Crystal record: Pt16BiSb (C2/m)

This crystal was modelled from Pt8Sb (I4/mmm) by replacing 50% of the Sb by Bi in an ordered pattern.

Method
Our DFT code relaxed the cell in PBEsol, with our DFT code's soft PAW datasets, plane waves to 420 eV, Gaussian smearing of 0.1 eV. A copy was also relaxed with the hybrid HSE06 (our DFT code) and the machine-learned potential PET-OMat-S.

Computing times, on virtual CPUs of a shared AMD EPYC server
Method | k-points | One run
PBEsol (our DFT code) | 5×5×5 | 1.8 min on 1 CPU
OFR2 (VASP) | 5×5×5 | not given
r2SCAN (VASP) | 5×5×5 | not given
HSE06 (our DFT code) | 5×5×5 | 76 s on 12 CPUs
PET-OMat-S | n/a | under 1 s on 1 CPU
One run is the wall time to compute the 18-atom cell from scratch, at fixed geometry with those k-points, plus any analysis of its bands, orbitals and charges, which differs between methods.

HSE06 tends to make a metal's bands too wide and its moments too large, so a GGA is often nearer to measurement. The density of states is a broadened average over interpolated bands, and can be 20% or more from the value at the Fermi level itself.

Structure
The crystal is monoclinic (C2/m). Its primitive cell in extended XYZ format, in Å:
18
Lattice="-4.2218 4.2114 1.9864 4.2218 4.2114 1.9864 0 0.0126 -7.9717" pbc="T T T"
Bi 0 0 0
Sb 0 0.006 -3.986
Pt -1.439 6.978 1.947
Pt 2.808 2.825 -3.951
Pt 1.439 1.458 -5.945
Pt -2.808 5.611 -0.047
Pt -2.808 2.825 -3.951
Pt 1.439 6.978 1.947
Pt -1.439 1.458 -5.945
Pt 2.808 5.611 -0.047
Pt -1.387 4.211 1.986
Pt -1.393 4.218 -1.999
Pt 1.387 4.211 1.986
Pt 1.393 4.218 -1.999
Pt 0 2.838 -0.01
Pt 0 2.82 -3.984
Pt 0 5.615 -0.015
Pt 0 5.597 -3.988

Stability
At 0 K, PBEsol finds no imaginary vibration at the zone centre, though PET-OMat-S finds a vibration that is very soft or unstable.

Properties
Formation energy (eV/atom): PBEsol gives −0.038, HSE06 gives −0.118, PET-OMat-S gives −0.045
Volume per atom (Å³): PBEsol gives 15.76, HSE06 gives 15.84, PET-OMat-S gives 16.38
Bulk modulus (GPa): PBEsol gives 246, PET-OMat-S gives 206
Density of states within 0.4 eV of E_F (states/eV per atom): PBEsol gives 1.00, HSE06 gives 0.74

It has no band gap in PBEsol, and the states at the Fermi level are mainly Pt d. It has none in HSE06 either.